Relaxed structures from a DFT study of K on In's site in In2O3 (Ia-3)

They can include metastable forms and reference structures, such as a clean host or a free molecule. Learned potentials proposed many of the starting structures, and made any amorphous part.

A periodic cell (In63KO96, charge -1, atomic moments summing to 0.9 μB), relaxed in r2SCAN:
160
Lattice="-10.1568 -10.1568 0 -10.1568 0 -10.1568 0 -10.1568 -10.1568" pbc="T T T"
O -11.771 -11.628 -19.115
O -14.289 -13.837 -18.963
O -16.571 -16.206 -18.89
In -13.046 -15.246 -17.768
In -12.379 -10.117 -17.752
In -15.221 -12.692 -17.43
In -10.177 -7.596 -17.418
O -16.571 -14.272 -16.661
O -8.824 -9.171 -16.669
O -16.206 -18.891 -16.57
O -14.273 -16.661 -16.57
O -13.901 -11.115 -16.637
O -11.112 -11.575 -16.509
O -18.891 -16.571 -16.206
O -13.804 -13.889 -16.199
O -11.58 -8.816 -16.134
In -12.691 -17.429 -15.222
In -15.228 -15.228 -15.228
In -17.768 -13.046 -15.247
In -12.689 -12.341 -15.223
In -10.149 -10.152 -15.223
In -7.621 -7.957 -15.24
O -13.838 -18.961 -14.29
O -16.662 -16.57 -14.273
O -11.579 -13.886 -14.26
O -8.719 -11.494 -14.263
O -13.818 -8.81 -14.254
O -11.117 -16.636 -13.903
O -16.2 -13.804 -13.89
O -14.26 -11.579 -13.887
O -9.181 -8.724 -13.892
O -11.127 -6.498 -13.885
O -13.89 -16.199 -13.803
O -18.962 -14.289 -13.838
O -8.811 -14.255 -13.815
O -11.488 -11.117 -13.778
O -6.429 -9.187 -13.816
In -15.248 -17.768 -13.047
In -10.152 -12.69 -13.038
In -17.43 -15.222 -12.691
In -12.341 -15.222 -12.69
In -13.039 -10.152 -12.69
In -7.958 -10.154 -12.697
In -2.893 -10.136 -12.717
In -12.358 -5.073 -12.693
In -10.121 -17.753 -12.381
In -5.073 -12.693 -12.359
In -10.159 -7.618 -12.356
In -15.224 -12.691 -12.342
O -11.63 -19.114 -11.776
O -8.817 -16.137 -11.579
O -13.887 -14.259 -11.579
O -19.112 -11.776 -11.625
O -16.514 -11.114 -11.574
O -6.422 -11.134 -11.591
O -11.498 -9.18 -11.575
O -8.82 -6.052 -11.595
O -11.119 -13.775 -11.488
O -9.181 -11.575 -11.497
O -14.264 -8.719 -11.493
O -4.186 -8.736 -11.498
O -6.059 -6.497 -11.503
O -11.14 -3.646 -11.491
O -11.574 -16.507 -11.112
O -16.637 -13.901 -11.115
O -6.497 -13.886 -11.128
O -13.781 -11.487 -11.119
O -3.646 -11.49 -11.142
O -8.738 -8.817 -11.132
O -11.59 -6.421 -11.133
K -10.154 -20.309 -10.154
In -7.597 -17.42 -10.175
In -12.691 -13.037 -10.153
In -7.617 -12.356 -10.161
In -10.157 -10.157 -10.157
In -5.091 -10.166 -10.163
In -15.223 -10.148 -10.152
In -12.697 -7.958 -10.153
In -2.564 -7.932 -10.206
In -7.623 -7.277 -10.161
In -10.161 -5.093 -10.164
In -5.079 -5.079 -10.157
In -10.153 -15.222 -10.15
In -17.75 -12.383 -10.108
In -12.716 -2.893 -10.139
O -8.724 -13.893 -9.181
O -11.576 -11.497 -9.182
O -16.668 -8.823 -9.171
O -6.534 -8.827 -9.195
O -13.817 -6.428 -9.187
O -3.677 -6.413 -9.199
O -8.74 -3.807 -9.202
O -9.174 -16.668 -8.822
O -14.255 -13.817 -8.811
O -16.128 -11.578 -8.816
O -6.051 -11.596 -8.821
O -11.133 -8.739 -8.817
O -9.195 -6.539 -8.826
O -11.494 -14.262 -8.719
O -8.816 -11.134 -8.739
O -13.892 -9.18 -8.723
O -3.801 -9.2 -8.74
O -1.204 -8.535 -8.687
O -6.427 -6.055 -8.735
O -11.497 -4.177 -8.735
O -8.682 -1.201 -8.536
In -10.155 -12.696 -7.958
In -15.241 -7.621 -7.955
In -5.09 -7.624 -7.972
In -10.193 -2.561 -7.932
In -7.956 -15.241 -7.621
In -17.419 -10.177 -7.596
In -12.356 -10.16 -7.618
In -7.275 -10.162 -7.624
In -7.973 -5.092 -7.624
In -2.884 -5.093 -7.623
In -10.162 -7.625 -7.276
In -5.066 -2.546 -7.267
O -13.885 -11.127 -6.498
O -8.826 -9.197 -6.536
O -11.503 -6.059 -6.499
O -1.352 -6.024 -6.476
O -6.424 -4.115 -6.511
O -9.187 -13.816 -6.429
O -11.133 -11.59 -6.422
O -6.054 -8.735 -6.427
O -4.114 -6.51 -6.424
O -9.197 -3.679 -6.411
O -6.497 -11.504 -6.06
O -11.595 -8.82 -6.051
O -8.735 -6.428 -6.054
O -3.652 -3.744 -6.042
O -6.475 -1.353 -6.024
In -12.692 -12.357 -5.074
In -10.165 -10.162 -5.091
In -5.079 -10.157 -5.079
In -7.625 -7.973 -5.09
In -2.546 -7.268 -5.067
In -10.157 -5.079 -5.079
In -5.086 -5.086 -5.086
In 0 -5.078 -5.078
In -7.623 -2.885 -5.092
In -5.078 0 -5.078
O -8.734 -11.498 -4.179
O -6.51 -6.425 -4.115
O -1.423 -3.743 -4.108
O -9.203 -8.739 -3.805
O -6.413 -9.199 -3.677
O -3.743 -6.042 -3.652
O -6.041 -3.653 -3.744
O -4.107 -1.423 -3.743
O -11.49 -11.143 -3.646
In -10.137 -12.717 -2.895
In -5.093 -7.622 -2.884
In -7.935 -10.196 -2.562
In -7.268 -5.068 -2.546
O -6.025 -6.477 -1.351
O -3.742 -4.108 -1.424
O -8.54 -8.683 -1.201
In -5.078 -5.078 0

A periodic cell (In63KO96, charge +1, atomic moments summing to 0.8 μB), relaxed in r2SCAN:
160
Lattice="-10.1568 -10.1568 0 -10.1568 0 -10.1568 0 -10.1568 -10.1568" pbc="T T T"
In -15.174 -15.181 -20.303
K -19.751 -19.798 -19.74
O -11.586 -11.483 -19.236
O -14.238 -13.771 -18.96
O -16.532 -16.158 -18.871
In -13.03 -15.217 -17.778
In -12.362 -10.135 -17.761
In -15.24 -12.693 -17.415
In -10.19 -7.554 -17.347
O -8.822 -9.176 -16.703
O -14.262 -16.653 -16.579
O -16.578 -14.257 -16.635
O -13.904 -11.125 -16.648
O -16.18 -18.878 -16.546
O -11.129 -11.588 -16.524
O -18.881 -16.552 -16.178
O -13.812 -13.893 -16.19
O -11.568 -8.821 -16.109
In -12.688 -17.435 -15.263
In -15.229 -15.239 -15.234
In -17.781 -13.035 -15.199
In -12.695 -12.354 -15.218
In -10.152 -10.172 -15.224
In -7.614 -7.962 -15.229
In -10.154 -5.068 -15.217
O -13.791 -18.983 -14.277
O -16.646 -16.583 -14.267
O -11.588 -13.916 -14.261
O -8.724 -11.505 -14.268
O -13.818 -8.811 -14.253
O -11.099 -16.664 -13.918
O -16.224 -13.831 -13.877
O -14.305 -11.585 -13.891
O -9.166 -8.738 -13.908
O -11.125 -6.489 -13.881
O -13.875 -16.227 -13.822
O -8.813 -14.272 -13.842
O -18.992 -14.248 -13.788
O -11.505 -11.153 -13.767
O -6.389 -9.186 -13.787
In -15.201 -17.782 -13.041
In -10.159 -12.73 -13.035
In -2.928 -10.223 -12.769
In -17.44 -15.269 -12.704
In -12.343 -15.271 -12.7
In -13.065 -10.167 -12.7
In -7.951 -10.172 -12.703
In -12.357 -5.072 -12.688
In -9.938 -17.622 -12.445
In -15.266 -12.71 -12.357
In -5.067 -12.699 -12.355
In -10.168 -7.639 -12.374
O -13.899 -14.296 -11.601
O -6.397 -11.112 -11.579
O -11.532 -9.181 -11.596
O -8.812 -6.084 -11.61
O -8.779 -16.028 -11.547
O -11.145 -13.873 -11.487
O -9.18 -11.617 -11.509
O -16.817 -11.203 -11.494
O -14.309 -8.733 -11.502
O -3.904 -8.729 -11.52
O -6.033 -6.556 -11.501
O -11.034 -3.562 -11.498
O -11.514 -16.753 -11.187
O -3.63 -11.472 -11.152
O -8.761 -8.845 -11.151
O -16.638 -13.934 -11.117
O -6.462 -13.86 -11.117
O -13.904 -11.509 -11.139
O -11.593 -6.403 -11.144
In -7.513 -17.31 -10.167
In -12.732 -13.058 -10.173
In -7.616 -12.361 -10.155
In -10.178 -10.183 -10.193
In -5.067 -10.168 -10.156
In -15.273 -10.114 -10.169
In -12.708 -7.951 -10.168
In -7.639 -7.311 -10.174
In -10.157 -5.108 -10.181
In -5.082 -5.108 -10.166
In -10.169 -15.263 -10.118
In -2.594 -7.899 -10.058
In -12.641 -2.802 -10.121
In -17.561 -12.5 -9.893
O -8.728 -3.837 -9.251
O -8.726 -13.91 -9.166
O -11.61 -11.525 -9.226
O -16.709 -8.811 -9.162
O -6.526 -8.841 -9.221
O -13.797 -6.406 -9.187
O -3.695 -6.386 -9.173
O -11.14 -8.757 -8.851
O -9.159 -16.701 -8.811
O -14.276 -13.83 -8.821
O -6.053 -11.595 -8.806
O -16.016 -11.539 -8.778
O -8.834 -11.138 -8.764
O -9.204 -6.553 -8.847
O -6.443 -6.073 -8.751
O -11.483 -4.139 -8.764
O -11.507 -14.294 -8.732
O -13.91 -9.163 -8.745
O -3.829 -9.211 -8.718
O -1.266 -8.455 -8.608
O -8.537 -1.318 -8.458
In -10.155 -12.709 -7.983
In -15.227 -7.606 -7.956
In -5.119 -7.623 -7.957
In -10.187 -2.543 -7.957
In -12.367 -10.164 -7.663
In -7.951 -15.227 -7.6
In -7.29 -10.178 -7.645
In -7.984 -5.112 -7.635
In -2.893 -5.094 -7.61
In -17.349 -10.176 -7.531
In -10.175 -7.634 -7.309
In -5.042 -2.562 -7.244
O -11.11 -11.588 -6.463
O -13.877 -11.12 -6.513
O -8.831 -9.213 -6.547
O -11.502 -6.054 -6.52
O -6.431 -4.119 -6.529
O -9.187 -13.783 -6.39
O -6.071 -8.749 -6.444
O -4.125 -6.522 -6.416
O -1.361 -5.999 -6.447
O -9.202 -3.688 -6.446
O -11.603 -8.821 -6.089
O -8.747 -6.437 -6.083
O -3.661 -3.764 -6.055
O -6.553 -11.492 -6.016
O -6.445 -1.365 -6.001
In -12.713 -12.369 -5.151
In -15.22 -10.158 -5.069
In -5.065 -10.15 -5.104
In -10.172 -10.149 -5.133
In -7.609 -7.95 -5.141
In -2.548 -7.273 -5.058
In -10.164 -5.073 -5.111
In -5.099 -5.093 -5.091
In -7.636 -2.891 -5.112
O -6.526 -6.42 -4.114
O -1.473 -3.749 -4.128
O -8.769 -11.503 -3.913
O -9.202 -8.721 -3.854
O -11.569 -11.127 -3.797
O -6.038 -3.646 -3.755
O -4.127 -1.463 -3.764
O -6.376 -9.173 -3.703
O -3.745 -6.029 -3.653
In -10.273 -12.702 -2.977
In -5.081 -7.593 -2.892
In -7.903 -10.038 -2.596
In -7.237 -5.019 -2.553
O -11.097 -9.587 -1.657
O -10.268 -10.66 -1.603
O -5.97 -6.409 -1.358
O -3.667 -4.053 -1.401
O -8.414 -8.533 -1.276

A periodic cell (In63KO96, charge +3, atomic moments summing to 0.8 μB), relaxed in r2SCAN:
160
Lattice="-10.1568 -10.1568 0 -10.1568 0 -10.1568 0 -10.1568 -10.1568" pbc="T T T"
In -15.256 -15.265 -20.298
O -11.817 -11.709 -19.055
O -16.58 -16.221 -18.855
O -14.324 -13.87 -18.935
In -13.058 -15.268 -17.756
In -12.364 -10.196 -17.725
In -15.233 -12.707 -17.394
In -10.156 -7.657 -17.427
O -14.258 -16.662 -16.556
O -16.573 -14.271 -16.644
O -13.901 -11.14 -16.63
O -8.828 -9.209 -16.597
O -16.199 -18.848 -16.547
O -11.081 -11.583 -16.468
O -18.886 -16.602 -16.226
O -13.792 -13.896 -16.183
O -11.577 -8.838 -16.219
In -10.165 -5.148 -15.28
In -12.704 -17.419 -15.222
In -15.222 -15.241 -15.228
In -10.155 -15.216 -15.227
In -17.756 -13.066 -15.222
In -12.69 -12.351 -15.189
In -10.157 -10.153 -15.156
In -5.103 -10.155 -15.232
In -15.178 -10.135 -15.248
In -7.635 -7.963 -15.196
O -13.857 -18.958 -14.305
O -16.662 -16.581 -14.277
O -11.558 -13.872 -14.243
O -8.716 -11.505 -14.213
O -13.764 -8.807 -14.247
O -11.136 -16.617 -13.936
O -18.973 -14.335 -13.851
O -16.21 -13.831 -13.885
O -14.253 -11.561 -13.877
O -11.122 -6.518 -13.89
O -13.898 -16.199 -13.783
O -8.813 -14.29 -13.773
O -6.434 -9.201 -13.799
O -9.183 -8.728 -13.846
O -11.491 -11.124 -13.745
In -15.257 -17.777 -13.051
In -10.135 -12.685 -12.99
In -2.979 -10.125 -12.755
In -17.426 -15.291 -12.718
In -12.349 -15.188 -12.705
In -13.02 -10.143 -12.662
In -12.361 -5.102 -12.692
In -7.944 -10.156 -12.646
In -10.258 -17.717 -12.414
In -15.169 -12.742 -12.397
In -5.081 -12.708 -12.342
In -10.156 -7.616 -12.326
O -11.69 -19.081 -11.836
O -8.802 -16.408 -11.564
O -13.864 -14.25 -11.566
O -16.626 -11.255 -11.609
O -8.812 -6.023 -11.561
O -11.1 -13.789 -11.459
O -6.406 -11.159 -11.548
O -11.49 -9.169 -11.528
O -4.219 -8.764 -11.49
O -14.262 -8.731 -11.481
O -6.051 -6.529 -11.493
O -11.022 -3.489 -11.479
O -9.169 -11.567 -11.446
O -16.603 -13.996 -11.161
O -11.596 -16.483 -11.121
O -6.514 -13.929 -11.115
O -13.845 -11.498 -11.101
O -3.613 -11.493 -11.127
O -8.722 -8.797 -11.083
O -11.577 -6.375 -11.13
In -2.612 -7.908 -10.282
In -15.181 -15.286 -10.174
In -10.137 -5.052 -10.18
In -7.58 -17.449 -10.097
In -10.164 -15.249 -10.131
In -12.683 -13.022 -10.125
In -17.476 -12.528 -10.074
In -7.612 -12.374 -10.125
O -18.53 -10.446 -10.115
In -10.137 -10.15 -10.113
In -5.08 -10.185 -10.132
In -15.199 -10.139 -10.139
In -12.669 -7.947 -10.128
In -7.602 -7.268 -10.13
In -12.795 -2.948 -10.097
O -8.734 -13.931 -9.167
O -16.597 -8.805 -9.175
O -6.479 -8.815 -9.15
O -13.814 -6.435 -9.186
O -3.651 -6.422 -9.184
O -8.802 -3.469 -9.184
O -11.575 -11.483 -9.139
O -9.197 -16.729 -8.827
O -14.303 -13.791 -8.822
O -6.036 -11.586 -8.774
O -16.242 -11.53 -8.755
O -11.093 -8.706 -8.774
O -1.162 -8.653 -8.829
O -9.167 -6.412 -8.795
O -11.514 -4.238 -8.778
O -8.989 -0.222 -8.844
O -11.501 -14.255 -8.7
O -8.803 -11.14 -8.684
O -13.865 -9.192 -8.708
O -3.691 -9.161 -8.727
O -6.417 -6.013 -8.728
In -10.157 -12.694 -7.926
In -15.199 -7.615 -7.938
In -5.073 -7.6 -7.947
In -10.357 -2.653 -7.861
In -7.956 -15.247 -7.6
In -7.275 -10.162 -7.579
In -12.326 -10.138 -7.577
In -7.947 -5.065 -7.587
In -2.886 -5.074 -7.613
In -17.39 -10.064 -7.544
In -10.143 -7.591 -7.246
In -5.065 -2.54 -7.237
O -13.897 -11.115 -6.5
O -1.343 -6.082 -6.527
O -11.49 -6.038 -6.495
O -6.43 -4.085 -6.483
O -9.189 -13.806 -6.387
O -8.807 -9.194 -6.408
O -6.03 -8.731 -6.416
O -4.112 -6.488 -6.414
O -9.185 -3.659 -6.427
O -11.098 -11.57 -6.343
O -6.528 -11.486 -5.976
O -11.56 -8.807 -5.992
O -8.719 -6.409 -6.031
O -3.657 -3.735 -6.049
O -6.522 -1.329 -6.05
In -12.721 -12.346 -5.089
In -7.577 -7.923 -5.088
In -2.535 -7.279 -5.091
In -5.075 -5.067 -5.067
In -10.17 -10.127 -4.996
In -7.614 -2.872 -5.037
O -1.493 -3.813 -4.168
O -6.483 -6.413 -4.092
O -8.731 -11.557 -3.866
O -6.319 -9.138 -3.682
O -3.727 -6.036 -3.66
O -6.045 -3.66 -3.72
O -4.121 -1.435 -3.748
O -11.477 -11.159 -3.576
O -9.108 -8.739 -3.615
In -10.232 -12.859 -3.078
In -5.016 -7.58 -2.869
In -7.762 -10.13 -2.656
In -7.281 -5.113 -2.524
O -3.719 -4.127 -1.407
O -6.051 -6.532 -1.323
O -8.588 -9.216 -0.798
K -0.523 -0.686 -0.673

A periodic cell (In31KO48, charge +1, atomic moments summing to 0.9 μB), relaxed in r2SCAN:
80
Lattice="0 0 -10.1568 0 10.1568 0 10.1568 0 0" pbc="T T T"
In 7.534 7.223 -10.125
In 2.863 7.717 -10.059
O 1.673 9.466 -9.794
O 3.629 1.325 -9.178
O 6.511 3.703 -9.23
O 1.415 6.535 -9.172
O 0.992 3.69 -8.859
O 8.444 8.589 -8.876
O 6.378 0.955 -8.764
O 9.088 1.464 -8.837
O 3.738 4.098 -8.773
O 8.804 5.928 -8.785
O 5.962 6.434 -8.837
O 4.125 8.737 -8.745
O 1.151 9.324 -8.493
In 5.094 2.531 -8.002
In 9.977 7.521 -7.888
In 7.969 0.05 -7.631
In 2.939 0.059 -7.564
In 7.259 5.029 -7.649
In 2.217 5.064 -7.634
In 10.138 2.505 -7.367
In 5.126 7.602 -7.245
O 1.349 0.956 -6.48
O 6.047 3.647 -6.451
O 8.816 4.088 -6.547
O 3.735 6.063 -6.521
O 6.424 9.198 -6.505
O 4.132 1.46 -6.431
O 0.97 6.504 -6.431
O 9.257 8.743 -6.293
O 1.425 3.723 -6.12
O 6.533 6.415 -6.073
O 8.753 1.337 -6.026
O 3.627 8.828 -6.018
In 0.001 5.026 -5.152
In 5.099 0.022 -5.129
In 2.544 2.224 -5.128
In 7.636 2.886 -5.104
In 5.095 5.072 -5.124
In 2.55 7.278 -5.073
In 7.617 7.984 -5.098
In 10.151 0.045 -5.009
O 6.477 1.366 -4.184
O 3.664 3.742 -4.169
O 8.694 6.377 -4.167
O 1.017 1.462 -3.762
O 9.21 3.683 -3.782
O 4.118 6.486 -3.767
O 6.042 8.738 -3.779
O 1.449 8.796 -3.834
O 3.789 0.992 -3.714
O 6.425 4.121 -3.683
O 1.347 6.007 -3.72
O 8.831 9.175 -3.567
In 10.1 7.506 -3.056
In 5.1 2.558 -2.928
In 2.33 0.129 -2.558
In 7.177 0.05 -2.609
In 2.888 5.019 -2.606
In 7.978 5.063 -2.574
In 5.13 7.583 -2.265
In 10.153 2.577 -2.226
O 8.564 1.324 -1.764
O 1.353 4.118 -1.452
O 6.473 6.035 -1.452
O 5.914 1.393 -1.36
O 4.09 3.611 -1.388
O 3.651 9.055 -1.437
O 9.323 6.723 -1.309
O 1.458 1.318 -1.08
O 8.747 3.873 -0.98
O 3.742 6.302 -1.049
O 6.477 8.813 -0.996
K 9.636 9.693 -0.561
In 7.635 2.206 -0.058
In 5.122 4.967 -0.06
In 5.055 0.002 -0.009
In 2.523 2.844 -0.022
In 0.033 5.111 -0.039

A periodic cell (In31KO48, charge +3, net moment 1 μB), relaxed in HSE06:
80
Lattice="0 0 -10.1568 0 10.1568 0 10.1568 0 0" pbc="T T T"
In 2.597 2.877 -10.103
In 7.53 7.22 -10.111
In 2.847 7.763 -10.078
O 1.819 9.885 -10.104
In 5.112 10.147 -10.148
O 3.753 1.363 -9.177
O 6.487 3.721 -9.235
O 1.365 6.656 -9.184
O 8.514 8.601 -8.888
O 1.222 9.994 -8.853
O 6.513 0.995 -8.765
O 9.053 1.59 -8.846
O 0.99 3.693 -8.833
O 8.79 5.919 -8.793
O 5.963 6.459 -8.825
O 4.077 8.77 -8.756
O 3.73 4.129 -8.737
In 5.124 2.542 -7.977
In 9.948 7.477 -7.865
In 7.247 5.044 -7.641
In 2.208 5.081 -7.611
In 7.94 10.105 -7.58
In 2.929 0.094 -7.546
In 0.036 2.548 -7.256
In 5.077 7.593 -7.245
O 8.814 4.08 -6.551
O 6.05 3.664 -6.453
O 3.717 6.065 -6.5
O 6.388 9.165 -6.504
O 1.337 0.955 -6.381
O 4.129 1.459 -6.428
O 0.96 6.481 -6.434
O 9.232 8.719 -6.287
O 8.751 1.321 -6.105
O 1.438 3.722 -6.079
O 6.5 6.411 -6.073
O 3.598 8.829 -6.022
In 5.097 0.01 -5.133
In 2.555 2.217 -5.086
In 7.601 2.873 -5.14
In 10.142 5.026 -5.15
In 5.078 5.072 -5.107
In 2.553 7.244 -5.06
In 7.582 7.955 -5.086
In 10.127 0.025 -4.989
O 6.491 1.352 -4.183
O 8.672 6.362 -4.166
O 3.662 3.726 -4.138
O 1.424 8.736 -3.862
O 9.157 3.667 -3.833
O 6.045 8.736 -3.767
O 3.803 0.992 -3.723
O 6.405 4.104 -3.693
O 1.332 5.953 -3.701
O 4.099 6.464 -3.746
O 1.034 1.396 -3.606
O 8.831 9.161 -3.575
In 10.082 7.458 -3.073
In 5.096 2.562 -2.93
In 2.397 0.004 -2.66
In 7.193 0.04 -2.614
In 2.874 4.984 -2.581
In 7.918 5.079 -2.604
In 10.041 2.607 -2.298
In 5.129 7.562 -2.264
O 8.616 1.261 -1.672
O 3.686 9.013 -1.465
O 5.928 1.382 -1.381
O 4.096 3.609 -1.363
O 1.348 3.906 -1.418
O 6.461 6.053 -1.438
O 9.341 6.696 -1.307
O 8.713 3.886 -1.035
O 3.69 6.287 -1.026
O 6.494 8.815 -0.98
O 1.63 0.904 -0.778
K 9.654 9.503 -0.651
In 7.531 2.27 -0.169
In 5.097 5.007 -0.037
In 0.011 5.085 -0.042

A periodic cell (In31KO48, charge +2), relaxed in HSE06:
80
Lattice="0 0 -10.1568 0 10.1568 0 10.1568 0 0" pbc="T T T"
In 2.579 2.885 -10.109
In 7.531 7.226 -10.11
In 2.848 7.758 -10.079
O 1.812 9.864 -10.143
O 3.698 1.373 -9.19
O 6.492 3.715 -9.231
O 1.359 6.669 -9.183
O 1.001 3.738 -8.853
O 1.26 9.968 -8.873
O 6.382 0.948 -8.758
O 9.03 1.536 -8.786
O 8.787 5.914 -8.789
O 5.959 6.455 -8.831
O 8.467 8.58 -8.843
O 4.076 8.765 -8.762
O 3.738 4.132 -8.742
In 5.111 2.533 -7.994
In 9.931 7.476 -7.852
In 2.936 0.091 -7.551
In 7.969 0.06 -7.627
In 7.241 5.03 -7.644
In 2.207 5.073 -7.613
In 10.138 2.501 -7.344
In 5.104 7.614 -7.252
O 6.039 3.655 -6.451
O 8.802 4.084 -6.547
O 3.721 6.069 -6.509
O 6.426 9.192 -6.513
O 1.344 0.927 -6.392
O 4.124 1.462 -6.431
O 0.964 6.471 -6.432
O 9.262 8.716 -6.274
O 1.412 3.693 -6.115
O 6.505 6.418 -6.078
O 8.76 1.32 -6.002
O 3.621 8.826 -6.025
In 10.143 5.007 -5.158
In 5.12 0.021 -5.146
In 2.539 2.216 -5.103
In 7.606 2.875 -5.133
In 5.078 5.069 -5.119
In 2.554 7.247 -5.071
In 7.6 7.976 -5.104
In 10.132 0.032 -4.983
O 6.484 1.359 -4.172
O 8.671 6.363 -4.163
O 3.656 3.725 -4.149
O 1.435 8.73 -3.865
O 9.161 3.677 -3.818
O 4.102 6.464 -3.752
O 6.053 8.738 -3.775
O 3.808 0.992 -3.733
O 6.401 4.11 -3.694
O 1.33 5.954 -3.703
O 1.047 1.405 -3.607
O 8.838 9.161 -3.559
In 10.077 7.467 -3.069
In 5.105 2.555 -2.918
In 2.405 0.002 -2.671
In 7.193 0.048 -2.603
In 2.876 4.984 -2.59
In 7.922 5.064 -2.597
In 10.044 2.601 -2.285
In 5.141 7.562 -2.272
O 8.608 1.277 -1.686
O 3.694 9.006 -1.476
O 5.944 1.388 -1.371
O 4.092 3.611 -1.371
O 1.353 3.909 -1.436
O 6.464 6.048 -1.44
O 9.348 6.717 -1.294
O 8.722 3.889 -1.02
O 3.692 6.282 -1.03
O 6.494 8.809 -0.99
O 1.628 0.892 -0.805
K 9.622 9.579 -0.551
In 5.092 0.005 -0.006
In 7.627 2.219 -0.039
In 5.108 4.995 -0.044
In 0.011 5.099 -0.046

A periodic cell (In31KO48, charge +1, net moment 1 μB), relaxed in HSE06:
80
Lattice="0 0 -10.1568 0 10.1568 0 10.1568 0 0" pbc="T T T"
In 5.062 0.015 -10.143
In 7.541 2.275 -10.056
In 0.004 5.029 -10.142
In 5.137 5.087 -10.149
In 7.634 7.311 -10.121
In 2.766 7.804 -9.885
K 0.53 0.476 -9.612
O 3.598 1.306 -9.186
O 6.467 3.774 -9.153
O 1.445 6.304 -9.212
O 8.657 8.754 -9.053
O 0.984 3.568 -8.841
O 8.825 5.974 -8.768
O 6.064 6.494 -8.794
O 6.309 0.974 -8.721
O 3.757 4.112 -8.727
O 4.285 8.745 -8.746
O 8.873 1.664 -8.64
O 1.604 8.83 -8.505
In 10.13 7.597 -7.966
In 5.044 2.535 -7.936
In 7.932 0.009 -7.636
In 2.185 5.047 -7.612
In 7.275 5.073 -7.607
In 2.94 10.106 -7.545
In 10.104 2.576 -7.231
In 5.112 7.582 -7.213
O 1.316 0.946 -6.572
O 8.789 4.132 -6.459
O 3.725 6.037 -6.486
O 6.42 9.187 -6.481
O 4.101 1.404 -6.406
O 6.04 3.637 -6.411
O 0.963 6.482 -6.415
O 9.215 8.722 -6.391
O 1.414 3.729 -6.064
O 8.731 1.334 -5.986
O 6.491 6.391 -6.037
O 3.655 8.787 -5.963
In 2.549 2.202 -5.134
In 7.619 2.873 -5.074
In 5.069 5.048 -5.083
In 10.155 5.078 -5.103
In 2.518 7.252 -5.064
In 7.601 7.942 -5.138
In 5.095 10.149 -5.085
In 10.137 10.153 -5.101
O 6.506 1.324 -4.1
O 3.655 3.718 -4.109
O 8.679 6.371 -4.133
O 0.993 1.426 -3.859
O 1.379 8.785 -3.881
O 8.71 9.137 -3.755
O 3.812 0.981 -3.668
O 9.225 3.669 -3.734
O 6.44 4.091 -3.659
O 1.328 6.045 -3.678
O 4.101 6.471 -3.719
O 5.977 8.684 -3.746
In 10.028 7.554 -3.001
In 5.119 2.545 -2.889
In 2.279 0.105 -2.596
In 2.919 5.09 -2.558
In 7.178 10.058 -2.614
In 7.976 5.04 -2.529
In 0.22 2.678 -2.296
In 5.063 7.584 -2.184
O 9.171 0.536 -1.682
O 9.98 9.663 -1.628
O 6.222 1.405 -1.354
O 4.202 3.681 -1.358
O 1.393 4.244 -1.415
O 6.497 6.058 -1.403
O 9.257 6.531 -1.354
O 1.707 1.591 -1.283
O 3.523 9.115 -1.318
O 8.797 3.579 -1.034
O 6.416 8.812 -0.997
O 3.73 6.403 -0.942
In 2.628 2.953 -0.017

A periodic cell (In31KO48, net moment 2 μB), relaxed in HSE06:
80
Lattice="0 0 -10.1568 0 10.1568 0 10.1568 0 0" pbc="T T T"
In 7.595 7.282 -10.118
In 2.64 7.847 -9.968
O 3.672 1.316 -9.188
O 6.455 3.737 -9.215
O 1.43 6.298 -9.165
O 8.557 8.689 -8.944
O 8.849 1.687 -8.751
O 0.927 3.526 -8.844
O 6.03 6.462 -8.792
O 4.229 8.744 -8.799
O 6.471 1.009 -8.73
O 3.709 4.08 -8.748
O 8.815 5.983 -8.737
O 1.491 8.92 -8.538
In 5.067 2.543 -7.969
In 10.119 7.586 -7.917
In 2.186 5.036 -7.616
In 7.27 5.059 -7.624
In 2.89 10.128 -7.603
In 7.917 10.098 -7.558
In 10.136 2.573 -7.214
In 5.105 7.595 -7.242
O 1.31 0.979 -6.565
O 8.796 4.113 -6.472
O 3.732 6.033 -6.505
O 4.1 1.413 -6.441
O 6.043 3.656 -6.433
O 0.962 6.467 -6.409
O 6.405 9.175 -6.45
O 9.195 8.715 -6.321
O 8.714 1.329 -6.061
O 1.421 3.739 -6.059
O 6.512 6.415 -6.03
O 3.68 8.796 -6.032
In 5.077 0 -5.081
In 10.156 0 -5.081
In 2.539 2.197 -5.122
In 7.613 2.89 -5.062
In 5.077 5.078 -5.081
In 10.156 5.078 -5.081
In 2.541 7.267 -5.1
In 7.615 7.959 -5.04
O 6.474 1.36 -4.131
O 3.643 3.742 -4.132
O 8.733 6.417 -4.103
O 1.44 8.828 -4.101
O 0.959 1.442 -3.84
O 9.192 3.689 -3.752
O 3.749 0.981 -3.712
O 6.422 4.124 -3.656
O 1.358 6.043 -3.69
O 4.111 6.501 -3.729
O 6.054 8.743 -3.721
O 8.844 9.177 -3.596
In 5.049 2.561 -2.92
In 0.019 7.583 -2.948
In 7.264 0.028 -2.559
In 2.237 0.059 -2.603
In 2.885 5.097 -2.537
In 7.968 5.12 -2.546
In 0.036 2.57 -2.244
In 5.088 7.613 -2.193
O 8.662 1.237 -1.625
O 5.926 1.413 -1.363
O 4.124 3.694 -1.37
O 1.339 4.173 -1.425
O 6.445 6.076 -1.414
O 1.307 8.467 -1.411
O 3.683 9.148 -1.432
O 9.228 6.631 -1.318
O 1.596 1.466 -1.216
O 8.725 3.859 -0.997
O 6.483 8.841 -0.974
O 3.7 6.42 -0.946
In 7.514 2.309 -0.193
In 5.077 0 -0.003
In 2.559 2.873 -0.044
In -0.001 5.079 -0.002
In 5.077 5.078 -0.003
K 10.154 10.154 -0.005
